Relaxed structures: Fe

In pure Fe, one Fe atom in 27 was replaced by Ni or Cu. All runs used one cell of 27 atoms, in which the atoms and the lattice relaxed.

Fe (Fm-3m), relaxed in rSCAN (GPAW) (doubtful):
{"group": "Fm-3m", "cell": {"a": 3.42}, "sites": [["Fe", "4a", 0, 0, 0]]}

Fe (Fm-3m), relaxed in MS2 (VASP) (doubtful):
{"group": "Fm-3m", "cell": {"a": 3.402}, "sites": [["Fe", "4a", 0, 0, 0]]}

Ni substituting for Fe in Fe (Fm-3m), 1 in 27, relaxed in PBEsol (VASP) (doubtful):
{"group": "Fm-3m", "cell": {"a": 10.215}, "sites": [["Fe", "24e", 0, 0, 0.3331], ["Fe", "32f", 0.1665, 0.1665, 0.3335], ["Fe", "48h", 0, 0.1683, 0.1683], ["Ni", "4a", 0, 0, 0]]}

Cu substituting for Fe in Fe (Fm-3m), 1 in 27, relaxed in PBEsol (VASP) (doubtful):
{"group": "Fm-3m", "cell": {"a": 10.23}, "sites": [["Cu", "4a", 0, 0, 0], ["Fe", "24e", 0, 0, 0.3328], ["Fe", "32f", 0.1665, 0.1665, 0.3335], ["Fe", "48h", 0, 0.1699, 0.1699]]}

Cu substituting for Fe in Fe (Fm-3m), 1 in 27, relaxed in MS2 (VASP) (doubtful):
{"group": "Fm-3m", "cell": {"a": 10.222}, "sites": [["Cu", "4a", 0, 0, 0], ["Fe", "24e", 0, 0, 0.333], ["Fe", "32f", 0.1666, 0.1666, 0.3334], ["Fe", "48h", 0, 0.1696, 0.1696]]}
